Relaxed structures: BaNbRhO6

Films of BaNbRhO6 with (11-20) faces were cut to different thicknesses. Each has the bulk's composition, and bare surfaces. The in-plane lattice was held at the bulk's, and all atoms relaxed.

BaNbRhO6 (P312), spin-polarized, relaxed in PBEsol:
{"group": "P312", "cell": {"a": 5.262, "c": 5.67}, "sites": [["Ba", "1c", "1/3", "2/3", 0], ["Nb", "1b", 0, 0, 0.5], ["O", "6l", 0.3384, 0.0512, 0.3082], ["Rh", "1f", "2/3", "1/3", 0.5]]}

The (11-20) surface of BaNbRhO6 (P312), 5.3 Å film, spin-polarized, relaxed in r2SCAN:
18
Lattice="5.7194 0 0 0 9.1536 0 0 0 17.681" pbc="T T F"
O 1.297 6.644 6.279
O 2.159 2.779 6.929
Nb 2.047 7.689 7.488
O 1.107 0.208 7.553
O 3.619 9.069 7.596
Ba 0.302 4.586 7.801
Rh 2.625 1.442 7.99
O 3.664 6.328 7.967
O 4.371 2.447 8.578
O 1.349 7.024 9.103
O 2.056 1.751 9.714
Rh 3.095 6.019 9.691
Ba 5.417 0.009 9.88
O 2.1 4.492 10.085
O 4.613 4.785 10.128
Nb 3.672 3.112 10.193
O 3.561 7.355 10.752
O 4.422 2.067 11.402

The (11-20) surface of BaNbRhO6 (P312), 5.3 Å film, spin-polarized, relaxed in PBEsol:
18
Lattice="5.6702 0 0 0 9.1141 0 0 0 17.681" pbc="T T F"
O 1.285 6.578 6.341
O 2.122 2.778 6.942
Nb 2.048 7.635 7.537
O 1.105 0.197 7.556
O 3.601 9.043 7.631
Ba 0.315 4.565 7.832
Rh 2.589 1.443 8.007
O 3.693 6.322 7.963
O 4.343 2.453 8.527
O 1.327 7.01 9.154
O 1.978 1.765 9.718
Rh 3.081 6 9.674
Ba 5.355 0.008 9.849
Nb 3.622 3.078 10.144
O 2.07 4.486 10.05
O 4.566 4.754 10.125
O 3.548 7.335 10.739
O 4.385 2.021 11.34

The (11-20) surface of BaNbRhO6 (P312), 7.9 Å film, spin-polarized, relaxed in r2SCAN:
27
Lattice="5.7194 0 0 0 9.1536 0 0 0 20.312" pbc="T T F"
O 3.654 2.328 6.267
O 1.385 6.413 6.728
O 1.928 0.087 6.868
Rh 3.126 1.394 7.595
Ba 5.589 4.593 7.746
Nb 2.376 7.51 7.733
O 4.012 9.04 8.079
O 3.779 6.295 8.299
O 1.786 2.069 8.686
O 4.21 2.536 8.914
O 1.555 7.637 9.407
O 1.713 4.643 9.588
Ba 0 0.458 10.156
Nb 2.86 3.222 10.156
Rh 2.86 6.227 10.156
O 4.006 4.643 10.723
O 4.164 7.637 10.905
O 1.509 2.536 11.398
O 3.933 2.069 11.626
O 1.941 6.295 12.013
O 1.708 9.04 12.233
Ba 0.13 4.593 12.566
Nb 3.344 7.51 12.579
Rh 2.594 1.394 12.717
O 3.792 0.087 13.444
O 4.335 6.413 13.584
O 2.065 2.328 14.045

The (11-20) surface of BaNbRhO6 (P312), 7.9 Å film, spin-polarized, relaxed in PBEsol:
27
Lattice="5.6702 0 0 0 9.1141 0 0 0 20.312" pbc="T T F"
O 3.693 2.33 6.298
O 1.386 6.376 6.762
O 1.931 0.081 6.888
Rh 3.128 1.383 7.61
Ba 5.558 4.565 7.755
Nb 2.376 7.479 7.769
O 4.009 8.978 8.084
O 3.776 6.254 8.336
O 1.782 2.069 8.695
O 4.204 2.528 8.931
O 1.541 7.617 9.44
O 1.707 4.644 9.582
Ba 0 0.47 10.156
Nb 2.835 3.197 10.156
Rh 2.835 6.21 10.156
O 3.963 4.644 10.73
O 4.129 7.617 10.872
O 1.466 2.528 11.381
O 3.888 2.069 11.617
O 1.895 6.254 11.976
O 1.661 8.978 12.228
Nb 3.294 7.479 12.543
Ba 0.112 4.565 12.557
Rh 2.542 1.383 12.702
O 3.739 0.081 13.424
O 4.284 6.376 13.55
O 1.977 2.33 14.014

The (11-20) surface of BaNbRhO6 (P312), 10.5 Å film, spin-polarized, relaxed in r2SCAN:
36
Lattice="5.7194 0 0 0 9.1536 0 0 0 22.943" pbc="T T F"
O 2.668 2.435 6.277
O 1.619 6.332 6.67
O 1.438 0.051 7.264
Rh 2.742 1.465 7.671
Nb 2.347 7.545 7.741
O 3.819 9.14 7.76
Ba 5.633 4.66 7.958
O 3.965 6.582 8.45
O 4.098 2.564 8.657
O 1.699 1.989 9.085
O 1.998 4.592 9.4
O 1.511 7.344 9.413
Ba 5.555 0.152 9.9
Rh 2.962 6.103 10.113
Nb 3.069 3.149 10.311
O 4.286 4.591 10.658
O 3.739 1.512 11.134
O 3.861 7.598 11.141
O 1.859 3.021 11.802
O 1.981 6.089 11.809
O 1.434 0.014 12.285
Nb 2.65 7.726 12.632
Rh 2.758 1.527 12.83
Ba 0.165 4.729 13.043
O 3.721 0.015 13.543
O 4.208 2.768 13.53
O 4.02 6.565 13.858
O 1.621 7.141 14.286
O 1.754 2.006 14.493
Ba 0.086 0.083 14.985
Nb 3.372 2.968 15.201
O 1.9 4.564 15.183
Rh 2.978 6.041 15.272
O 4.281 4.628 15.679
O 4.1 1.755 16.273
O 3.051 7.012 16.665

The (11-20) surface of BaNbRhO6 (P312), 10.5 Å film, spin-polarized, relaxed in PBEsol (doubtful):
36
Lattice="5.6702 0 0 0 9.1141 0 0 0 22.943" pbc="T T F"
O 2.707 2.391 6.289
O 1.544 6.295 6.745
O 1.417 0.049 7.312
Rh 2.725 1.443 7.704
Nb 2.305 7.495 7.814
O 3.785 9.068 7.822
Ba 5.562 4.624 7.988
O 3.933 6.528 8.446
O 4.074 2.546 8.69
O 1.666 2.018 9.09
O 1.965 4.58 9.406
O 1.472 7.334 9.496
Ba 5.515 0.196 9.912
Rh 2.94 6.089 10.123
Nb 3.024 3.156 10.316
O 4.267 4.594 10.635
O 3.666 1.489 11.118
O 3.84 7.578 11.119
O 1.83 3.02 11.824
O 2.004 6.046 11.825
O 1.403 0.037 12.308
Nb 2.646 7.713 12.627
Rh 2.73 1.532 12.82
Ba 0.155 4.753 13.03
O 4.198 2.776 13.447
O 3.705 0.023 13.537
O 4.004 6.575 13.853
O 1.596 7.103 14.253
O 1.737 1.971 14.497
Ba 0.108 0.067 14.955
Nb 3.365 2.937 15.129
O 1.885 4.511 15.121
Rh 2.945 6 15.239
O 4.253 4.606 15.631
O 4.127 1.738 16.197
O 2.963 6.948 16.654
